Relaxed structures: Ni3HgAl2

Superlattices of Ni3HgAl2 and Ni3HgGa2 were built with (100) interfaces. Each has n planes of Al and then n of Ga, and n was varied. Indices refer to the conventional cell of the ordered crystal (P4/mmm). Each stands free: its atoms and lattice relaxed, so the two kinds of layer share one in-plane lattice. The two pure crystals are given unstrained, in the same structure.

Ni3HgAlGa (Pmmm), 1 + 1 superlattice, relaxed in PBEsol (VASP):
{"group": "Pmmm", "cell": {"a": 2.931, "b": 5.755, "c": 9.143}, "sites": [["Al", "2s", 0.5, 0, 0.1545], ["Ga", "2t", 0.5, 0.5, 0.1564], ["Hg", "1d", 0.5, 0, 0.5], ["Hg", "1h", 0.5, 0.5, 0.5], ["Ni", "2m", 0, 0.25, 0], ["Ni", "4u", 0, 0.2493, 0.2975]]}

Ni3HgAlGa (Pmmm), 2 + 2 superlattice, relaxed in r2SCAN (VASP):
{"group": "Pmmm", "cell": {"a": 2.928, "b": 9.218, "c": 11.547}, "sites": [["Al", "4v", 0.5, 0.1545, 0.3767], ["Ga", "4v", 0.5, 0.1541, 0.1273], ["Hg", "2t", 0.5, 0.5, 0.1241], ["Hg", "2t", 0.5, 0.5, 0.3743], ["Ni", "1a", 0, 0, 0], ["Ni", "1c", 0, 0, 0.5], ["Ni", "2m", 0, 0.2924, 0], ["Ni", "2n", 0, 0.2978, 0.5], ["Ni", "2q", 0, 0, 0.253], ["Ni", "4u", 0, 0.2958, 0.251]]}

Ni3HgAlGa (Pmmm), 2 + 2 superlattice, relaxed in PBEsol (VASP):
{"group": "Pmmm", "cell": {"a": 2.924, "b": 9.129, "c": 11.561}, "sites": [["Al", "4v", 0.5, 0.1558, 0.3765], ["Ga", "4v", 0.5, 0.1551, 0.1269], ["Hg", "2t", 0.5, 0.5, 0.124], ["Hg", "2t", 0.5, 0.5, 0.3741], ["Ni", "1a", 0, 0, 0], ["Ni", "1c", 0, 0, 0.5], ["Ni", "2m", 0, 0.2943, 0], ["Ni", "2n", 0, 0.2998, 0.5], ["Ni", "2q", 0, 0, 0.2522], ["Ni", "4u", 0, 0.2977, 0.2504]]}

Ni3HgGa2 (P4/mmm), relaxed in PBEsol (VASP):
{"group": "P4/mmm", "cell": {"a": 2.913, "c": 9.132}, "sites": [["Ga", "2h", 0.5, 0.5, 0.1558], ["Hg", "1d", 0.5, 0.5, 0.5], ["Ni", "1a", 0, 0, 0], ["Ni", "2g", 0, 0, 0.2965]]}
